Relaxed structures: Fe6Co3Pt4Ni3

In Fe6Co3Pt4Ni3, one Co atom in 6 (next to 8 Fe and 4 Pt) was replaced by Ga, Ag or Ir. All runs used one cell of 32 atoms, in which the atoms and the lattice relaxed.

Fe6Co3Pt4Ni3 (Cmmm), spin-polarized, relaxed in HSE06:
{"group": "Cmmm", "cell": {"a": 7.165, "b": 7.585, "c": 7.689}, "sites": [["Co", "2d", 0, 0, 0.5], ["Co", "4e", 0.25, 0.25, 0], ["Fe", "4f", 0.25, 0.25, 0.5], ["Fe", "8o", 0.2473, 0, 0.2387], ["Ni", "2a", 0, 0, 0], ["Ni", "2b", 0, 0.5, 0], ["Ni", "2c", 0, 0.5, 0.5], ["Pt", "8n", 0, 0.2532, 0.2489]]}

Ga substituting for Co (next to 8 Fe and 4 Pt) in Fe6Co3Pt4Ni3 (Cmmm), 1 in 6, spin-polarized, relaxed in r2SCAN:
{"group": "Immm", "cell": {"a": 7.283, "b": 7.488, "c": 14.792}, "sites": [["Co", "2a", 0, 0, 0], ["Co", "8k", 0.25, 0.25, 0.25], ["Fe", "8l", 0, 0.2498, 0.1308], ["Fe", "8l", 0, 0.2556, 0.3685], ["Fe", "8n", 0.2381, 0.2416, 0], ["Ga", "2c", 0, 0, 0.5], ["Ni", "2b", 0, 0.5, 0.5], ["Ni", "2d", 0, 0.5, 0], ["Ni", "4i", 0, 0, 0.2508], ["Ni", "4j", 0, 0.5, 0.2473], ["Pt", "8m", 0.2489, 0.5, 0.3716], ["Pt", "8m", 0.249, 0, 0.3749]]}

Ga substituting for Co (next to 8 Fe and 4 Pt) in Fe6Co3Pt4Ni3 (Cmmm), 1 in 6, spin-polarized, relaxed in PBEsol:
{"group": "Immm", "cell": {"a": 7.222, "b": 7.408, "c": 14.536}, "sites": [["Co", "2a", 0, 0, 0], ["Co", "8k", 0.25, 0.25, 0.25], ["Fe", "8l", 0, 0.2484, 0.1271], ["Fe", "8l", 0, 0.2545, 0.3703], ["Fe", "8n", 0.2436, 0.2435, 0], ["Ga", "2c", 0, 0, 0.5], ["Ni", "2b", 0, 0.5, 0.5], ["Ni", "2d", 0, 0.5, 0], ["Ni", "4i", 0, 0, 0.2507], ["Ni", "4j", 0, 0.5, 0.2485], ["Pt", "8m", 0.2494, 0.5, 0.3726], ["Pt", "8m", 0.2495, 0.5, 0.1257]]}

Ga substituting for Co (next to 8 Fe and 4 Pt) in Fe6Co3Pt4Ni3 (Cmmm), 1 in 6, spin-polarized, relaxed in HSE06 (doubtful: the cells may differ in a second way, such as a distortion that only some of them made, so their differences needn't come from the stated change):
{"group": "Immm", "cell": {"a": 7.305, "b": 7.51, "c": 15.294}, "sites": [["Co", "2a", 0, 0, 0], ["Co", "8k", 0.25, 0.25, 0.25], ["Fe", "8l", 0, 0.2523, 0.13], ["Fe", "8l", 0, 0.2582, 0.3702], ["Fe", "8n", 0.2396, 0.2432, 0], ["Ga", "2c", 0, 0, 0.5], ["Ni", "2b", 0, 0.5, 0.5], ["Ni", "2d", 0, 0.5, 0], ["Ni", "4i", 0, 0, 0.251], ["Ni", "4j", 0, 0.5, 0.2475], ["Pt", "8m", 0.2463, 0, 0.376], ["Pt", "8m", 0.2491, 0, 0.1272]]}

Ag substituting for Co (next to 8 Fe and 4 Pt) in Fe6Co3Pt4Ni3 (Cmmm), 1 in 6, spin-polarized, relaxed in r2SCAN:
{"group": "Immm", "cell": {"a": 7.349, "b": 7.429, "c": 14.91}, "sites": [["Ag", "2c", 0, 0, 0.5], ["Co", "2a", 0, 0, 0], ["Co", "8k", 0.25, 0.25, 0.25], ["Fe", "8l", 0, 0.2485, 0.1318], ["Fe", "8l", 0, 0.2542, 0.3676], ["Fe", "8n", 0.2336, 0.2431, 0], ["Ni", "2b", 0, 0.5, 0.5], ["Ni", "2d", 0, 0.5, 0], ["Ni", "4i", 0, 0, 0.2511], ["Ni", "4j", 0, 0.5, 0.2498], ["Pt", "8m", 0.2446, 0.5, 0.128], ["Pt", "8m", 0.2491, 0.5, 0.3721]]}

Ag substituting for Co (next to 8 Fe and 4 Pt) in Fe6Co3Pt4Ni3 (Cmmm), 1 in 6, spin-polarized, relaxed in PBEsol:
{"group": "Immm", "cell": {"a": 7.269, "b": 7.365, "c": 14.663}, "sites": [["Ag", "2c", 0, 0, 0.5], ["Co", "2a", 0, 0, 0], ["Co", "8k", 0.25, 0.25, 0.25], ["Fe", "8l", 0, 0.2474, 0.1279], ["Fe", "8l", 0, 0.2535, 0.369], ["Fe", "8n", 0.238, 0.2439, 0], ["Ni", "2b", 0, 0.5, 0.5], ["Ni", "2d", 0, 0.5, 0], ["Ni", "4i", 0, 0, 0.2507], ["Ni", "4j", 0, 0.5, 0.2503], ["Pt", "8m", 0.244, 0.5, 0.1282], ["Pt", "8m", 0.2493, 0.5, 0.3729]]}

Ag substituting for Co (next to 8 Fe and 4 Pt) in Fe6Co3Pt4Ni3 (Cmmm), 1 in 6, spin-polarized, relaxed in HSE06 (doubtful: the cells may differ in a second way, such as a distortion that only some of them made, so their differences needn't come from the stated change):
{"group": "Immm", "cell": {"a": 7.381, "b": 7.431, "c": 15.46}, "sites": [["Ag", "2c", 0, 0, 0.5], ["Co", "2a", 0, 0, 0], ["Co", "8k", 0.25, 0.25, 0.25], ["Fe", "8l", 0, 0.25, 0.1305], ["Fe", "8l", 0, 0.2553, 0.3702], ["Fe", "8n", 0.2362, 0.2453, 0], ["Ni", "2b", 0, 0.5, 0.5], ["Ni", "2d", 0, 0.5, 0], ["Ni", "4i", 0, 0, 0.2508], ["Ni", "4j", 0, 0.5, 0.2497], ["Pt", "8m", 0.2462, 0.5, 0.1275], ["Pt", "8m", 0.2499, 0, 0.1269]]}

Ir substituting for Co (next to 8 Fe and 4 Pt) in Fe6Co3Pt4Ni3 (Cmmm), 1 in 6, spin-polarized, relaxed in r2SCAN:
{"group": "Immm", "cell": {"a": 7.311, "b": 7.416, "c": 14.952}, "sites": [["Co", "2c", 0, 0, 0.5], ["Co", "8k", 0.25, 0.25, 0.25], ["Fe", "8m", 0.2472, 0, 0.3674], ["Fe", "8m", 0.2481, 0, 0.132], ["Fe", "8n", 0.2466, 0.2422, 0.5], ["Ir", "2a", 0, 0, 0], ["Ni", "2b", 0, 0.5, 0.5], ["Ni", "2d", 0, 0.5, 0], ["Ni", "4i", 0, 0, 0.25], ["Ni", "4j", 0, 0.5, 0.2512], ["Pt", "8l", 0, 0.253, 0.373], ["Pt", "8l", 0, 0.257, 0.1285]]}

Ir substituting for Co (next to 8 Fe and 4 Pt) in Fe6Co3Pt4Ni3 (Cmmm), 1 in 6, spin-polarized, relaxed in PBEsol:
{"group": "Immm", "cell": {"a": 7.271, "b": 7.329, "c": 14.624}, "sites": [["Co", "2a", 0, 0, 0], ["Co", "8k", 0.25, 0.25, 0.25], ["Fe", "8l", 0, 0.2476, 0.1274], ["Fe", "8l", 0, 0.2501, 0.3719], ["Fe", "8n", 0.2449, 0.2474, 0], ["Ir", "2c", 0, 0, 0.5], ["Ni", "2b", 0, 0.5, 0.5], ["Ni", "2d", 0, 0.5, 0], ["Ni", "4i", 0, 0, 0.25], ["Ni", "4j", 0, 0.5, 0.2513], ["Pt", "8m", 0.2442, 0.5, 0.1282], ["Pt", "8m", 0.2491, 0.5, 0.3735]]}

Ir substituting for Co (next to 8 Fe and 4 Pt) in Fe6Co3Pt4Ni3 (Cmmm), 1 in 6, spin-polarized, relaxed in HSE06:
{"group": "Immm", "cell": {"a": 7.18, "b": 7.612, "c": 15.414}, "sites": [["Co", "2c", 0, 0, 0.5], ["Co", "8k", 0.25, 0.25, 0.25], ["Fe", "8m", 0.2472, 0, 0.3686], ["Fe", "8m", 0.2481, 0, 0.132], ["Fe", "8n", 0.2478, 0.2455, 0.5], ["Ir", "2a", 0, 0, 0], ["Ni", "2b", 0, 0.5, 0.5], ["Ni", "2d", 0, 0.5, 0], ["Ni", "4i", 0, 0, 0.2502], ["Ni", "4j", 0, 0.5, 0.2505], ["Pt", "8l", 0, 0.2531, 0.3744], ["Pt", "8l", 0, 0.2555, 0.1265]]}
